Relaxed structures: BaHfSi3O9

In BaHfSi3O9, every Ba atom was replaced by Sr or Pb. Each began in the structure of BaHfSi3O9, and the atoms and the lattice relaxed within its symmetry.

BaHfSi3O9 (P-6c2), relaxed in BLYP (SIESTA):
{"group": "P-6c2", "cell": {"a": 6.892, "c": 10.151}, "sites": [["Ba", "2a", 0, 0, 0], ["Hf", "2c", "1/3", "2/3", 0], ["O", "6k", 0.4181, 0.1373, 0.25], ["O", "12l", 0.0883, 0.4094, 0.6159], ["Si", "6k", 0.4454, 0.0523, 0.75]]}

SrHfSi3O9 (P-6c2), relaxed in PBEsol (Quantum ESPRESSO):
{"group": "P-6c2", "cell": {"a": 6.605, "c": 10.057}, "sites": [["Hf", "2c", "1/3", "2/3", 0], ["O", "6k", 0.4168, 0.1253, 0.25], ["O", "12l", 0.089, 0.3923, 0.615], ["Si", "6k", 0.4316, 0.0509, 0.75], ["Sr", "2a", 0, 0, 0]]}

SrHfSi3O9 (P-6c2), relaxed in BLYP (SIESTA):
{"group": "P-6c2", "cell": {"a": 6.735, "c": 10.164}, "sites": [["Hf", "2c", "1/3", "2/3", 0], ["O", "6k", 0.4168, 0.1273, 0.25], ["O", "12l", 0.089, 0.3953, 0.615], ["Si", "6k", 0.4343, 0.0517, 0.75], ["Sr", "2a", 0, 0, 0]]}

PbHfSi3O9 (P-6c2), relaxed in PBEsol (Quantum ESPRESSO):
{"group": "P-6c2", "cell": {"a": 6.621, "c": 10.068}, "sites": [["Hf", "2c", "1/3", "2/3", 0], ["O", "6k", 0.4179, 0.1254, 0.25], ["O", "12l", 0.0892, 0.394, 0.6152], ["Pb", "2a", 0, 0, 0], ["Si", "6k", 0.4317, 0.0525, 0.75]]}

PbHfSi3O9 (P-6c2), relaxed in BLYP (SIESTA):
{"group": "P-6c2", "cell": {"a": 6.772, "c": 10.186}, "sites": [["Hf", "2c", "1/3", "2/3", 0], ["O", "6k", 0.418, 0.1291, 0.25], ["O", "12l", 0.0892, 0.3989, 0.6154], ["Pb", "2a", 0, 0, 0], ["Si", "6k", 0.4363, 0.0531, 0.75]]}

SrHfSi3O9 (P-6c2), held on the lattice of BaHfSi3O9, relaxed in r2SCAN (VASP):
{"group": "P-6c2", "cell": {"a": 6.763, "c": 10.013}, "sites": [["Hf", "2c", "1/3", "2/3", 0], ["O", "6k", 0.4223, 0.135, 0.25], ["O", "12l", 0.0877, 0.4016, 0.6156], ["Si", "6k", 0.4393, 0.0531, 0.75], ["Sr", "2a", 0, 0, 0]]}

SrHfSi3O9 (P-6c2), held on the lattice of BaHfSi3O9, relaxed in PBEsol (Quantum ESPRESSO):
{"group": "P-6c2", "cell": {"a": 6.759, "c": 10.041}, "sites": [["Hf", "2c", "1/3", "2/3", 0], ["O", "6k", 0.4209, 0.1325, 0.25], ["O", "12l", 0.0879, 0.3987, 0.6153], ["Si", "6k", 0.4377, 0.053, 0.75], ["Sr", "2a", 0, 0, 0]]}

SrHfSi3O9 (P-6c2), held on the lattice of BaHfSi3O9, relaxed in BLYP (SIESTA):
{"group": "P-6c2", "cell": {"a": 6.891, "c": 10.151}, "sites": [["Hf", "2c", "1/3", "2/3", 0], ["O", "6k", 0.4207, 0.1343, 0.25], ["O", "12l", 0.088, 0.4014, 0.6152], ["Si", "6k", 0.4402, 0.0534, 0.75], ["Sr", "2a", 0, 0, 0]]}
